Computed properties of TiIrO4 (Pmmm)

The starting structure is that of IrO2 (P4_2/mnm), with 1/2 of the Ir replaced by Ti in one ordered arrangement.

Method
VASP relaxed the cell in PBE, with PBE PAW potentials (O, Ti_sv, Ir), a 520 eV cutoff, Gaussian smearing of 0.1 eV. A copy was also relaxed with the machine-learned potential MACE-MPA-0.

Computing times, on virtual CPUs of a shared server
Method | k-points | One run
PBE (VASP) | 10×5×5 | 3.1 min on 2 CPUs
rSCAN (VASP) | 10×5×5 | 5.6 min on 4 CPUs
MACE-MPA-0 | n/a | under 1 s on 1 CPU
One run is the wall time to compute the 12-atom cell from scratch, at fixed geometry with those k-points, plus any analysis of its bands, orbitals and charges, which differs between methods.

The density of states is a broadened average over interpolated bands, and can be 20% or more from the value at the Fermi level itself.

Structure
data_TiIrO4
_symmetry_space_group_name_H-M 'Pmmm'
_symmetry_Int_Tables_number 47
_cell_length_a 3.087
_cell_length_b 6.456
_cell_length_c 6.538
_cell_angle_alpha 90
_cell_angle_beta 90
_cell_angle_gamma 90
loop_
_atom_site_label
_atom_site_fract_x
_atom_site_fract_y
_atom_site_fract_z
O1 0 0 0.3083
O2 0.5 0.3064 0.5
O3 0 0.5 0.1963
O4 0.5 0.1963 0
Ti1 0.5 0 0.5
Ti2 0 0.5 0.5
Ir1 0 0 0
Ir2 0.5 0.5 0

Properties
Formation energy (eV/atom): PBE gives −1.891, MACE-MPA-0 gives −1.982
Volume per atom (Å³): PBE gives 10.86, MACE-MPA-0 gives 10.97
Bulk modulus (GPa): MACE-MPA-0 gives 213
Density of states within 0.4 eV of E_F (states/eV per atom): PBE gives 0.27

It has no band gap in PBE, and the states at the Fermi level are mainly Ir d and O p.

Stability
At 0 K, MACE-MPA-0 finds it unstable, with imaginary vibration at the zone centre (down to 207i cm⁻¹).